Relaxed structures: TiNbCN

Films of TiNbCN with (010) faces were cut to different thicknesses. Each has the bulk's composition, and bare surfaces. Indices refer to the conventional cell of the ordered crystal (C2/m). On the hexagonal axes of the simpler crystal in which Ti and Nb aren't told apart, (010) is of the type {11-20}. The in-plane lattice was held at the bulk's, and all atoms relaxed.

TiNbCN (C2/m), relaxed in PBEsol:
{"group": "C2/m", "cell": {"a": 10.215, "b": 3.064, "c": 5.307, "beta": 100.06}, "sites": [["C", "4i", 0.2474, 0.5, 0.258], ["N", "2a", 0, 0, 0], ["N", "2d", 0, 0.5, 0.5], ["Nb", "4i", 0.1293, 0.5, 0.8746], ["Ti", "4i", 0.1288, 0, 0.3783]]}

The (010) surface of TiNbCN (C2/m), 4.6 Å film, relaxed in r2SCAN:
24
Lattice="5.3417 0.0006 0 -1.795 10.1371 0 0 0 16.0663" pbc="T T F"
C 0.868 2.508 6.447
C 2.678 7.629 6.447
N 2.671 0 6.574
N -0.898 5.069 6.563
Nb 4.41 1.238 6.657
Ti 2.726 3.882 6.672
Ti 0.821 6.256 6.672
Nb -0.863 8.9 6.657
N 0 0 8.033
Ti 1.782 1.302 8.033
C 3.524 2.569 8.033
Nb 0.041 3.736 8.033
N 1.773 5.069 8.033
Nb 3.505 6.402 8.033
C 0.022 7.569 8.033
Ti 1.765 8.836 8.033
Nb 4.41 1.238 9.409
Ti 2.726 3.881 9.394
Ti 0.821 6.256 9.394
Nb -0.863 8.9 9.409
N 2.671 0 9.492
N -0.897 5.069 9.503
C 0.869 2.509 9.619
C 2.678 7.63 9.62

The (010) surface of TiNbCN (C2/m), 4.6 Å film, relaxed in PBEsol:
24
Lattice="5.3067 0.0001 0 -1.7841 10.0578 0 0 0 16.0663" pbc="T T F"
C 0.874 2.491 6.455
C 2.648 7.567 6.455
N 2.653 0 6.563
N -0.892 5.029 6.562
Nb 4.375 1.218 6.657
Ti 2.701 3.845 6.675
Ti 0.822 6.213 6.675
Nb -0.852 8.839 6.657
N 0 0 8.033
Ti 1.76 1.289 8.033
C 3.501 2.541 8.033
Nb 0.035 3.72 8.033
N 1.761 5.029 8.033
Nb 3.488 6.338 8.033
C 0.022 7.517 8.033
Ti 1.763 8.769 8.033
Nb 4.375 1.218 9.41
Ti 2.701 3.845 9.391
Ti 0.822 6.213 9.391
Nb -0.852 8.839 9.41
N 2.653 0 9.503
N -0.892 5.029 9.504
C 0.874 2.491 9.611
C 2.649 7.567 9.612

The (010) surface of TiNbCN (C2/m), 6.1 Å film, relaxed in r2SCAN:
32
Lattice="5.3417 0.0006 0 -1.795 10.1371 0 0 0 17.5986" pbc="T T F"
C 0.872 2.512 6.472
C 2.675 7.626 6.472
N 2.671 0 6.605
N -0.897 5.069 6.565
Nb 4.419 1.23 6.664
Ti 2.687 3.844 6.684
Ti 0.86 6.294 6.684
Nb -0.873 8.908 6.664
Ti 1.781 1.322 7.923
N 1.773 5.069 7.926
Ti 1.765 8.816 7.923
N 0 0 7.987
C 3.51 2.566 7.98
Nb -0.007 3.749 7.956
Nb 3.554 6.388 7.956
C 0.037 7.572 7.98
Nb 4.451 1.32 9.643
C 0.934 2.503 9.619
N -0.897 5.069 9.611
C 2.612 7.634 9.619
Nb -0.904 8.818 9.643
N 2.671 0 9.672
Ti 2.663 3.747 9.675
Ti 0.884 6.391 9.675
Ti 1.757 1.225 10.914
Nb 0.025 3.839 10.934
Nb 3.522 6.299 10.934
Ti 1.789 8.913 10.914
N 0 0 11.034
N 1.773 5.069 10.994
C 3.572 2.558 11.126
C -0.026 7.58 11.126

The (010) surface of TiNbCN (C2/m), 6.1 Å film, relaxed in PBEsol:
32
Lattice="5.3067 0.0001 0 -1.7841 10.0578 0 0 0 17.5986" pbc="T T F"
C 0.867 2.494 6.48
C 2.655 7.564 6.48
N 2.653 0 6.594
N -0.892 5.029 6.561
Nb 4.387 1.222 6.675
Ti 2.666 3.814 6.694
Ti 0.856 6.244 6.694
Nb -0.864 8.836 6.675
Ti 1.765 1.298 7.949
Ti 1.757 8.759 7.949
N 0 0 7.996
C 3.488 2.542 7.994
Nb -0.003 3.733 7.967
N 1.761 5.029 7.957
Nb 3.525 6.324 7.967
C 0.035 7.516 7.994
N 2.653 0 9.642
Nb 4.417 1.296 9.631
C 0.927 2.487 9.604
Ti 2.649 3.731 9.65
N -0.892 5.029 9.602
Ti 0.873 6.327 9.65
C 2.596 7.571 9.604
Nb -0.895 8.762 9.631
Ti 1.748 1.215 10.905
Nb 0.028 3.807 10.924
Nb 3.495 6.251 10.924
Ti 1.774 8.843 10.905
N 0 0 11.037
N 1.761 5.029 11.005
C 3.547 2.535 11.118
C -0.025 7.523 11.118

The (010) surface of TiNbCN (C2/m), 7.7 Å film, relaxed in r2SCAN:
40
Lattice="5.3417 0.0006 0 -1.795 10.1371 0 0 0 19.1308" pbc="T T F"
C 0.928 2.524 6.471
C 2.619 7.614 6.471
N 2.671 0 6.553
Nb 4.402 1.188 6.647
N -0.897 5.069 6.58
Nb -0.855 8.95 6.647
Ti 2.667 3.844 6.702
Ti 0.88 6.294 6.702
Ti 1.797 1.307 7.942
Nb -0.005 3.734 7.893
Nb 3.552 6.404 7.893
Ti 1.75 8.831 7.942
N 0 0 8.018
C 3.519 2.555 7.981
N 1.773 5.069 8.015
C 0.028 7.582 7.981
N 2.671 0 9.565
Nb 4.461 1.313 9.565
C 0.917 2.521 9.565
Ti 2.662 3.771 9.565
N -0.897 5.069 9.565
Ti 0.884 6.366 9.565
C 2.63 7.617 9.565
Nb -0.914 8.825 9.565
N 0 0 11.113
C 3.519 2.555 11.15
N 1.773 5.069 11.116
C 0.028 7.582 11.15
Ti 1.797 1.307 11.188
Nb -0.005 3.734 11.238
Nb 3.552 6.404 11.238
Ti 1.75 8.831 11.188
Ti 2.667 3.844 12.429
Ti 0.88 6.294 12.429
Nb 4.402 1.188 12.484
Nb -0.855 8.95 12.484
N 2.671 0 12.578
N -0.897 5.069 12.551
C 0.928 2.524 12.66
C 2.619 7.614 12.66

The (010) surface of TiNbCN (C2/m), 7.7 Å film, relaxed in PBEsol:
40
Lattice="5.3067 0.0001 0 -1.7841 10.0578 0 0 0 19.1308" pbc="T T F"
N 2.653 0 6.549
C 0.911 2.5 6.484
C 2.611 7.558 6.484
N -0.892 5.029 6.582
Nb 4.37 1.195 6.663
Ti 2.66 3.818 6.718
Ti 0.863 6.24 6.718
Nb -0.847 8.863 6.663
Nb 0.005 3.717 7.922
Nb 3.518 6.341 7.922
N 0 0 8.016
Ti 1.775 1.287 7.953
C 3.496 2.531 8.003
N 1.761 5.029 8.029
C 0.027 7.527 8.003
Ti 1.748 8.771 7.953
N 2.653 0 9.565
Nb 4.43 1.29 9.565
C 0.916 2.497 9.565
Ti 2.641 3.747 9.565
N -0.892 5.029 9.565
Ti 0.882 6.311 9.565
C 2.607 7.561 9.565
Nb -0.908 8.767 9.565
N 0 0 11.115
C 3.496 2.531 11.128
N 1.761 5.029 11.102
C 0.027 7.527 11.128
Ti 1.775 1.287 11.177
Nb 0.005 3.717 11.209
Nb 3.518 6.341 11.209
Ti 1.748 8.771 11.177
Ti 2.66 3.818 12.413
Ti 0.863 6.24 12.413
Nb 4.37 1.195 12.468
N -0.892 5.029 12.549
Nb -0.847 8.863 12.468
N 2.653 0 12.581
C 0.911 2.5 12.646
C 2.611 7.558 12.646
